Relaxed structures: Ba2HoNbO6

In Ba2HoNbO6, one Ba atom in 8 was replaced by Rb or Sr. All runs used one cell of 40 atoms, in which the atoms and the lattice relaxed.

Rb substituting for Ba in Ba2HoNbO6 (Fm-3m), 1 in 8, spin-polarized, relaxed in PBEsol (our DFT code):
{"group": "P-43m", "cell": {"a": 8.371}, "sites": [["Ba", "1b", 0.5, 0.5, 0.5], ["Ba", "3c", 0, 0.5, 0.5], ["Ba", "3d", 0, 0, 0.5], ["Ho", "4e", 0.2488, 0.2488, 0.7512], ["Nb", "4e", 0.2502, 0.2502, 0.2502], ["O", "12i", 0.0139, 0.2563, 0.2563], ["O", "12i", 0.2519, 0.2519, 0.4892], ["Rb", "1a", 0, 0, 0]]}

Rb substituting for Ba in Ba2HoNbO6 (Fm-3m), 1 in 8, spin-polarized, relaxed in r2SCAN (VASP):
{"group": "P-43m", "cell": {"a": 8.428}, "sites": [["Ba", "1b", 0.5, 0.5, 0.5], ["Ba", "3c", 0, 0.5, 0.5], ["Ba", "3d", 0, 0, 0.5], ["Ho", "4e", 0.2488, 0.2488, 0.7512], ["Nb", "4e", 0.2499, 0.2499, 0.2499], ["O", "12i", 0.0146, 0.2558, 0.2558], ["O", "12i", 0.2518, 0.2518, 0.4884], ["Rb", "1a", 0, 0, 0]]}
